Relaxed structures: In3Ga4AlP8

In In3Ga4AlP8, every P atom was replaced by N, As or Sb. Each began in the structure of In3Ga4AlP8, and the atoms and the lattice relaxed within its symmetry.

In3Ga4AlAs8 (Pm), held on the lattice of In3Ga4AlP8, relaxed in PBE:
{"group": "Pm", "cell": {"a": 6.961, "b": 4.005, "c": 13.301, "beta": 99.89}, "sites": [["Al", "1a", 0.7552, 0, 0.252], ["As", "1a", 0.0405, 0, 0.1751], ["As", "1a", 0.2965, 0, 0.9307], ["As", "1a", 0.5656, 0, 0.6995], ["As", "1a", 0.8323, 0, 0.4354], ["As", "1b", 0.0591, 0.5, 0.687], ["As", "1b", 0.2996, 0.5, 0.442], ["As", "1b", 0.5793, 0.5, 0.1971], ["As", "1b", 0.8248, 0.5, 0.933], ["Ga", "1a", 0.2437, 0, 0.7472], ["Ga", "1a", 0.9961, 0, 0.9933], ["Ga", "1b", 0.7523, 0.5, 0.7512], ["Ga", "1b", 0.9992, 0.5, 0.5037], ["In", "1a", 0.5104, 0, 0.5039], ["In", "1b", 0.2421, 0.5, 0.2481], ["In", "1b", 0.5032, 0.5, 0.0009]]}
